Relaxed structures: ZrTa2N

Films of ZrTa2N with (100) faces were cut to different thicknesses. Each has the bulk's composition, and bare surfaces. Indices refer to the conventional cell of the ordered crystal (P4/nmm). The in-plane lattice was held at the bulk's, and all atoms relaxed.

ZrTa2N (P4/nmm), relaxed in r2SCAN+SOC:
{"group": "P4/nmm", "origin": 2, "cell": {"a": 3.322, "c": 11.152}, "sites": [["N", "2c", 0.25, 0.25, 0.1001], ["Ta", "2c", 0.25, 0.25, 0.2878], ["Ta", "2c", 0.25, 0.25, 0.5735], ["Zr", "2c", 0.25, 0.25, 0.9007]]}

The (100) surface of ZrTa2N (P4/nmm), 4.9 Å film, relaxed in r2SCAN:
12
Lattice="3.3226 0 0 0 11.1523 0 0 0 16.2865" pbc="T T F"
N 0 1.131 6.575
Ta 0 3.086 6.56
Ta 0 6.343 6.731
Zr 0 10.14 6.674
Zr 1.661 1.218 8.143
Ta 1.661 4.68 8.143
Ta 1.661 7.942 8.143
N 1.661 10.143 8.143
Ta 0 6.343 9.555
Zr 0 10.14 9.613
N 0 1.131 9.711
Ta 0 3.086 9.726

The (100) surface of ZrTa2N (P4/nmm), 4.9 Å film, relaxed in PBEsol:
12
Lattice="3.2893 0 0 0 11.1379 0 0 0 16.2865" pbc="T T F"
N 0 1.134 6.581
Ta 0 3.087 6.573
Ta 0 6.328 6.73
Zr 0 10.134 6.682
Zr 1.645 1.197 8.143
Ta 1.645 4.68 8.143
Ta 1.645 7.935 8.143
N 1.645 10.122 8.143
Ta 0 6.328 9.557
Zr 0 10.134 9.604
N 0 1.134 9.706
Ta 0 3.087 9.713

The (100) surface of ZrTa2N (P4/nmm), 6.6 Å film, relaxed in r2SCAN:
16
Lattice="3.3226 0 0 0 11.1523 0 0 0 17.9298" pbc="T T F"
Ta 0 3.167 6.472
Ta 0 6.226 6.553
Zr 0 10.243 6.607
N 0 1.227 6.693
Ta 1.661 7.912 7.918
N 1.661 10.146 8.033
Ta 1.661 4.668 8.193
Zr 1.661 1.253 8.29
Zr 0 9.899 9.64
Ta 0 6.484 9.737
N 0 1.007 9.897
Ta 0 3.241 10.012
N 1.661 9.925 11.236
Zr 1.661 0.909 11.323
Ta 1.661 4.926 11.377
Ta 1.661 7.985 11.458

The (100) surface of ZrTa2N (P4/nmm), 6.6 Å film, relaxed in PBEsol:
16
Lattice="3.2893 0 0 0 11.1379 0 0 0 17.9298" pbc="T T F"
Ta 0 3.163 6.497
Ta 0 6.231 6.576
Zr 0 10.233 6.625
N 0 1.224 6.695
Ta 1.645 7.914 7.95
N 1.645 10.116 8.041
Ta 1.645 4.665 8.197
Zr 1.645 1.222 8.286
Zr 0 9.916 9.644
Ta 0 6.473 9.733
N 0 1.021 9.889
Ta 0 3.224 9.98
N 1.645 9.914 11.234
Zr 1.645 0.905 11.305
Ta 1.645 4.906 11.354
Ta 1.645 7.975 11.433

The (100) surface of ZrTa2N (P4/nmm), 8.2 Å film, relaxed in r2SCAN:
20
Lattice="3.3226 0 0 0 11.1523 0 0 0 19.5731" pbc="T T F"
Ta 0 3.09 6.473
N 0 1.13 6.632
Ta 0 6.347 6.665
Zr 0 10.126 6.7
Ta 1.661 4.701 8.061
Ta 1.661 7.928 8.09
N 1.661 10.127 8.114
Zr 1.661 1.222 8.168
N 0 1.092 9.787
Ta 0 3.216 9.787
Ta 0 6.34 9.787
Zr 0 10.004 9.787
Zr 1.661 1.222 11.405
Ta 1.661 4.701 11.512
Ta 1.661 7.928 11.483
N 1.661 10.127 11.459
N 0 1.13 12.941
Ta 0 6.347 12.908
Zr 0 10.126 12.873
Ta 0 3.09 13.1

The (100) surface of ZrTa2N (P4/nmm), 8.2 Å film, relaxed in PBEsol:
20
Lattice="3.2893 0 0 0 11.1379 0 0 0 19.5731" pbc="T T F"
Ta 0 3.092 6.499
N 0 1.132 6.645
Ta 0 6.351 6.698
Zr 0 10.122 6.721
Ta 1.645 4.688 8.073
Ta 1.645 7.93 8.135
N 1.645 10.098 8.131
Zr 1.645 1.189 8.169
N 0 1.111 9.787
Ta 0 3.196 9.787
Ta 0 6.3 9.787
Zr 0 10.041 9.787
Zr 1.645 1.189 11.405
Ta 1.645 7.93 11.438
N 1.645 10.098 11.443
Ta 1.645 4.688 11.5
N 0 1.132 12.928
Ta 0 6.351 12.875
Zr 0 10.122 12.852
Ta 0 3.092 13.074

The (100) surface of ZrTa2N (P4/nmm), 9.9 Å film, relaxed in r2SCAN:
24
Lattice="3.3226 0 0 0 11.1523 0 0 0 21.2164" pbc="T T F"
Ta 0 3.13 6.48
Ta 0 6.325 6.607
Zr 0 10.184 6.645
N 0 1.183 6.669
Ta 1.661 7.958 8.015
Ta 1.661 4.693 8.07
N 1.661 10.138 8.105
Zr 1.661 1.208 8.202
Ta 0 6.397 9.683
Zr 0 10.042 9.711
N 0 1.139 9.834
Ta 0 3.228 9.816
Ta 1.661 7.924 11.4
N 1.661 10.014 11.382
Zr 1.661 1.11 11.505
Ta 1.661 4.756 11.534
Zr 0 9.945 13.014
N 0 1.014 13.112
Ta 0 6.46 13.146
Ta 0 3.194 13.202
N 1.661 9.969 14.547
Zr 1.661 0.969 14.571
Ta 1.661 4.828 14.61
Ta 1.661 8.023 14.736

The (100) surface of ZrTa2N (P4/nmm), 9.9 Å film, relaxed in PBEsol:
24
Lattice="3.2893 0 0 0 11.1379 0 0 0 21.2164" pbc="T T F"
Ta 0 3.124 6.533
Ta 0 6.317 6.638
N 0 1.175 6.69
Zr 0 10.172 6.681
Ta 1.645 7.955 8.05
Ta 1.645 4.701 8.097
N 1.645 10.114 8.125
Zr 1.645 1.184 8.22
Ta 0 6.387 9.692
Zr 0 10.044 9.73
N 0 1.137 9.84
Ta 0 3.219 9.809
Ta 1.645 7.919 11.407
N 1.645 10.001 11.376
Zr 1.645 1.094 11.487
Ta 1.645 4.751 11.525
Zr 0 9.954 12.996
N 0 1.024 13.091
Ta 0 6.437 13.119
Ta 0 3.183 13.166
Zr 1.645 0.966 14.535
N 1.645 9.963 14.526
Ta 1.645 4.821 14.579
Ta 1.645 8.014 14.684

The (100) surface of ZrTa2N (P4/nmm), 9.9 Å film, relaxed in r2SCAN+SOC:
24
Lattice="3.3221 0 0 0 11.1524 0 0 0 21.2164" pbc="T T F"
Ta 0 3.129 6.475
Ta 0 6.322 6.604
Zr 0 10.183 6.645
N 0 1.183 6.669
Ta 1.661 7.956 8.019
Ta 1.661 4.689 8.072
N 1.661 10.136 8.104
Zr 1.661 1.207 8.2
Ta 0 6.392 9.682
Zr 0 10.044 9.711
N 0 1.139 9.834
Ta 0 3.227 9.82
Ta 1.661 7.925 11.396
N 1.661 10.013 11.383
Zr 1.661 1.108 11.505
Ta 1.661 4.76 11.534
Zr 0 9.945 13.016
N 0 1.016 13.113
Ta 0 6.463 13.144
Ta 0 3.196 13.198
N 1.661 9.97 14.547
Zr 1.661 0.97 14.571
Ta 1.661 4.831 14.612
Ta 1.661 8.023 14.741
